Relaxed structures: Y2PtCu4Ga3

In Y2PtCu4Ga3, one Y atom in 8 was replaced by Zr or La. All runs used one cell of 40 atoms, in which the atoms and the lattice relaxed.

Y2PtCu4Ga3 (P-4m2), relaxed in PBEsol:
{"group": "P-4m2", "cell": {"a": 3.951, "c": 10.545}, "sites": [["Cu", "1c", 0.5, 0.5, 0.5], ["Cu", "1d", 0, 0, 0.5], ["Cu", "2g", 0, 0.5, 0.1472], ["Ga", "1b", 0.5, 0.5, 0], ["Ga", "2g", 0, 0.5, 0.3701], ["Pt", "1a", 0, 0, 0], ["Y", "2g", 0, 0.5, 0.7506]]}

Y2PtCu4Ga3 (P-4m2), relaxed in HSE12s:
{"group": "P-4m2", "cell": {"a": 4.05, "c": 10.516}, "sites": [["Cu", "1c", 0.5, 0.5, 0.5], ["Cu", "1d", 0, 0, 0.5], ["Cu", "2g", 0, 0.5, 0.1457], ["Ga", "1b", 0.5, 0.5, 0], ["Ga", "2g", 0, 0.5, 0.3722], ["Pt", "1a", 0, 0, 0], ["Y", "2g", 0, 0.5, 0.7509]]}

Y2PtCu4Ga3 (P-4m2), relaxed in HSE06:
{"group": "P-4m2", "cell": {"a": 4.032, "c": 10.547}, "sites": [["Cu", "1c", 0.5, 0.5, 0.5], ["Cu", "1d", 0, 0, 0.5], ["Cu", "2g", 0, 0.5, 0.1462], ["Ga", "1b", 0.5, 0.5, 0], ["Ga", "2g", 0, 0.5, 0.3719], ["Pt", "1a", 0, 0, 0], ["Y", "2g", 0, 0.5, 0.7501]]}

Zr substituting for Y in Y2PtCu4Ga3 (P-4m2), 1 in 8, relaxed in r2SCAN:
40
Lattice="7.926 0 0 0 7.9481 0 3.963 -3.9741 10.5591" pbc="T T T"
Pt 3.963 -0.008 0.049
Ga 1.975 1.987 0.036
Ga 5.951 1.987 0.036
Pt 3.963 3.983 0.049
Ga 1.937 5.961 0.008
Ga 5.989 5.961 0.008
Cu 1.927 -0.045 1.558
Cu 5.999 -0.045 1.558
Cu 1.927 4.019 1.558
Cu 5.999 4.019 1.558
Y 3.963 1.987 2.639
Y 7.926 1.987 2.645
Y 3.963 5.961 2.614
Zr 7.926 5.961 2.726
Ga 1.944 -0.04 3.895
Ga 5.982 -0.04 3.895
Ga 1.944 4.014 3.895
Ga 5.982 4.014 3.895
Cu 3.963 -0.002 5.234
Cu 1.973 1.987 5.233
Cu 5.954 1.987 5.233
Cu 3.963 3.976 5.234
Cu 5.972 -1.987 5.287
Cu 9.88 -1.987 5.287
Cu 7.926 -0.022 5.298
Cu 7.926 3.996 5.298
Ga 3.963 -1.987 6.619
Ga 3.963 1.987 6.601
Ga 7.926 1.987 6.642
Ga 7.926 -1.987 6.688
Y 5.939 -0.003 7.926
Y 9.913 -0.003 7.926
Y 5.939 3.977 7.926
Y 9.913 3.977 7.926
Cu 3.963 -1.987 9.003
Cu 3.963 1.987 8.958
Cu 7.926 1.987 9.035
Cu 7.926 -1.987 9.054
Pt 3.963 0.016 10.516
Pt 3.963 3.958 10.516

Zr substituting for Y in Y2PtCu4Ga3 (P-4m2), 1 in 8, relaxed in PBEsol:
40
Lattice="7.8123 0 0 0 7.8131 0 3.9061 -3.9065 10.6711" pbc="T T T"
Ga 1.948 1.953 0.037
Ga 5.864 1.953 0.037
Ga 1.921 5.86 -0.001
Ga 5.892 5.86 -0.001
Pt 3.906 -0.008 0.05
Pt 3.906 3.914 0.05
Cu 1.901 -0.049 1.59
Cu 5.911 -0.049 1.59
Cu 1.901 3.956 1.59
Cu 5.911 3.956 1.59
Y 3.906 5.86 2.631
Y 3.906 1.953 2.651
Y 7.812 1.953 2.652
Zr 7.812 5.86 2.704
Ga 1.913 -0.042 3.918
Ga 5.899 -0.042 3.918
Ga 1.913 3.948 3.918
Ga 5.899 3.948 3.918
Cu 3.906 -0.003 5.288
Cu 1.943 1.953 5.291
Cu 5.869 1.953 5.291
Cu 3.906 3.909 5.288
Cu 5.885 -1.953 5.351
Cu 9.74 -1.953 5.351
Cu 7.812 -0.02 5.354
Cu 7.812 3.926 5.354
Ga 3.906 -1.953 6.714
Ga 3.906 1.953 6.694
Ga 7.812 1.953 6.733
Ga 7.812 -1.953 6.781
Y 5.855 -0.003 8.025
Y 9.77 -0.003 8.025
Y 5.855 3.909 8.025
Y 9.77 3.909 8.025
Cu 3.906 1.953 9.045
Cu 3.906 -1.953 9.084
Cu 7.812 -1.953 9.132
Cu 7.812 1.953 9.108
Pt 3.906 0.012 10.638
Pt 3.906 3.894 10.638

Zr substituting for Y in Y2PtCu4Ga3 (P-4m2), 1 in 8, relaxed in HSE06:
40
Lattice="7.7664 0 0 0 8.0284 0 3.8832 -4.0142 10.8589" pbc="T T T"
Pt 3.883 0.006 0.025
Pt 3.883 4.008 0.025
Ga 1.879 6.021 0.033
Ga 5.888 6.021 0.033
Ga 1.953 2.007 0.056
Ga 5.814 2.007 0.056
Cu 1.875 -0.053 1.613
Cu 5.892 -0.053 1.613
Cu 1.875 4.068 1.613
Cu 5.892 4.068 1.613
Y 3.883 2.007 2.715
Y 7.766 2.007 2.688
Y 3.883 6.021 2.654
Zr 7.766 6.021 2.82
Ga 1.887 -0.044 3.974
Ga 5.879 -0.044 3.974
Ga 1.887 4.058 3.974
Ga 5.879 4.058 3.974
Cu 1.928 2.007 5.341
Cu 5.839 2.007 5.341
Cu 3.883 -0.003 5.408
Cu 3.883 4.017 5.408
Cu 5.841 6.021 5.399
Cu 9.692 6.021 5.399
Cu 7.766 -0.011 5.494
Cu 7.766 4.025 5.494
Ga 3.883 -2.007 6.838
Ga 3.883 2.007 6.806
Ga 7.766 -2.007 6.889
Ga 7.766 2.007 6.871
Y 5.82 -0.005 8.19
Y 9.712 -0.005 8.19
Y 5.82 4.019 8.19
Y 9.712 4.019 8.19
Cu 3.883 -2.007 9.247
Cu 3.883 2.007 9.191
Cu 7.766 -2.007 9.281
Cu 7.766 2.007 9.299
Pt 3.883 0.014 10.77
Pt 3.883 4.001 10.77

La substituting for Y in Y2PtCu4Ga3 (P-4m2), 1 in 8, relaxed in r2SCAN (doubtful: the cells may differ in a second way, such as a distortion that only some of them made, so their differences needn't come from the stated change):
40
Lattice="8.1541 0 0 0 8.1785 0 4.0771 -4.0892 10.2303" pbc="T T T"
Pt 8.154 0.179 0.002
Pt 8.154 3.91 0.002
Cu 2.078 0.03 1.464
Cu 6.076 0.03 1.464
Cu 2.078 4.059 1.464
Cu 6.076 4.059 1.464
La 8.154 6.134 2.395
Y 4.077 2.045 2.454
Y 8.154 2.045 2.651
Y 4.077 6.134 2.695
Ga 2.062 0.023 3.842
Ga 6.092 0.023 3.842
Ga 2.062 4.066 3.842
Ga 6.092 4.066 3.842
Cu 8.154 -0.091 5.111
Cu 2.171 2.045 5.15
Cu 5.983 2.045 5.15
Cu 8.154 4.18 5.111
Cu 6.201 6.134 5.111
Cu 10.107 6.134 5.111
Cu 4.077 0.128 5.16
Cu 4.077 3.961 5.16
Ga 4.077 -2.045 6.229
Ga 8.154 2.045 6.214
Ga 8.154 -2.045 6.525
Ga 4.077 2.045 6.643
Y 6.124 -0.007 7.683
Y 10.185 -0.007 7.683
Y 6.124 4.096 7.683
Y 10.185 4.096 7.683
Cu 8.154 2.045 8.541
Cu 4.077 -2.045 8.553
Cu 8.154 -2.045 8.889
Cu 4.077 2.045 9.029
Ga 6.017 -2.045 10.214
Ga 10.292 -2.045 10.214
Pt 8.154 0.103 10.18
Ga 6.312 2.045 10.218
Ga 9.996 2.045 10.218
Pt 8.154 3.986 10.18

La substituting for Y in Y2PtCu4Ga3 (P-4m2), 1 in 8, relaxed in PBEsol:
40
Lattice="7.9784 0 0 0 7.9898 0 3.9892 -3.9949 10.4432" pbc="T T T"
Pt 7.978 0.067 0.01
Pt 7.978 3.928 0.01
Cu 2.033 0.03 1.519
Cu 5.945 0.03 1.519
Cu 2.033 3.965 1.519
Cu 5.945 3.965 1.519
La 7.978 5.992 2.544
Y 3.989 1.997 2.576
Y 7.978 1.997 2.628
Y 3.989 5.992 2.66
Ga 2.019 0.025 3.891
Ga 5.959 0.025 3.891
Ga 2.019 3.97 3.891
Ga 5.959 3.97 3.891
Cu 7.978 -0.003 5.211
Cu 7.978 3.998 5.211
Cu 1.998 5.992 5.215
Cu 5.98 5.992 5.215
Cu 3.989 0.039 5.26
Cu 2.04 1.997 5.256
Cu 5.939 1.997 5.256
Cu 3.989 3.956 5.26
Ga 3.989 -1.997 6.538
Ga 7.978 1.997 6.523
Ga 7.978 -1.997 6.555
Ga 3.989 1.997 6.664
Y 5.99 -0.003 7.839
Y 9.967 -0.003 7.839
Y 5.99 3.998 7.839
Y 9.967 3.998 7.839
Cu 3.989 -1.997 8.865
Cu 7.978 -1.997 8.909
Cu 7.978 1.997 8.851
Cu 3.989 1.997 9.026
Ga 5.969 -1.997 10.425
Ga 9.988 -1.997 10.425
Pt 7.978 0.014 10.396
Ga 6.066 1.997 10.435
Ga 9.891 1.997 10.435
Pt 7.978 3.98 10.396

La substituting for Y in Y2PtCu4Ga3 (P-4m2), 1 in 8, relaxed in HSE12s (doubtful: the cells may differ in a second way, such as a distortion that only some of them made, so their differences needn't come from the stated change):
40
Lattice="8.3061 0 0 0 8.3621 0 4.1531 -4.181 10.1129" pbc="T T T"
Cu 2.114 0.03 1.438
Cu 6.192 0.03 1.438
Cu 2.114 4.151 1.438
Cu 6.192 4.151 1.438
Y 4.153 2.091 2.35
La 8.306 6.272 2.3
Y 8.306 2.091 2.629
Y 4.153 6.272 2.675
Ga 2.099 0.02 3.832
Ga 6.208 0.02 3.832
Ga 2.099 4.161 3.832
Ga 6.208 4.161 3.832
Cu 6.388 -2.091 5.057
Cu 10.224 -2.091 5.057
Cu 8.306 -0.159 5.072
Cu 4.153 0.188 5.118
Cu 2.268 2.091 5.09
Cu 6.038 2.091 5.09
Cu 4.153 3.994 5.118
Cu 8.306 4.34 5.072
Ga 4.153 -2.091 5.987
Ga 8.306 2.091 5.973
Ga 8.306 -2.091 6.553
Ga 4.153 2.091 6.646
Y 6.239 -0.01 7.639
Y 10.374 -0.01 7.639
Y 6.239 4.191 7.639
Y 10.374 4.191 7.639
Cu 4.153 -2.091 8.314
Cu 8.306 2.091 8.303
Cu 8.306 -2.091 8.946
Cu 4.153 2.091 9.052
Pt 8.306 0.194 10.048
Pt 8.306 3.987 10.048
Pt 4.153 -3.917 10.096
Ga 6.045 -2.091 10.095
Ga 10.567 -2.091 10.095
Pt 4.153 -0.264 10.096
Ga 6.502 2.091 10.096
Ga 10.111 2.091 10.096

La substituting for Y in Y2PtCu4Ga3 (P-4m2), 1 in 8, relaxed in HSE06 (doubtful: the cells may differ in a second way, such as a distortion that only some of them made, so their differences needn't come from the stated change):
40
Lattice="8.2663 0 0 0 8.3109 0 4.1331 -4.1555 10.1574" pbc="T T T"
Cu 2.106 0.03 1.451
Cu 6.16 0.03 1.451
Cu 2.106 4.125 1.451
Cu 6.16 4.125 1.451
La 8.266 6.233 2.316
Y 4.133 2.078 2.376
Y 8.266 2.078 2.647
Y 4.133 6.233 2.696
Ga 2.089 0.021 3.84
Ga 6.177 0.021 3.84
Ga 2.089 4.135 3.84
Ga 6.177 4.135 3.84
Cu 8.266 -0.148 5.086
Cu 4.133 0.178 5.136
Cu 2.25 2.078 5.114
Cu 6.016 2.078 5.114
Cu 4.133 3.977 5.136
Cu 8.266 4.303 5.086
Cu 6.346 6.233 5.076
Cu 10.187 6.233 5.076
Ga 4.133 -2.078 6.05
Ga 8.266 2.078 6.034
Ga 8.266 -2.078 6.56
Ga 4.133 2.078 6.667
Y 6.21 -0.01 7.658
Y 10.322 -0.01 7.658
Y 6.21 4.166 7.658
Y 10.322 4.166 7.658
Cu 4.133 -2.078 8.378
Cu 8.266 2.078 8.364
Cu 8.266 -2.078 8.944
Cu 4.133 2.078 9.07
Ga 6.042 -2.078 10.139
Ga 10.491 -2.078 10.139
Pt 8.266 0.176 10.096
Ga 6.458 2.078 10.142
Ga 10.074 2.078 10.142
Pt 8.266 3.979 10.096
Pt 4.133 -3.906 10.151
Pt 4.133 -0.25 10.151
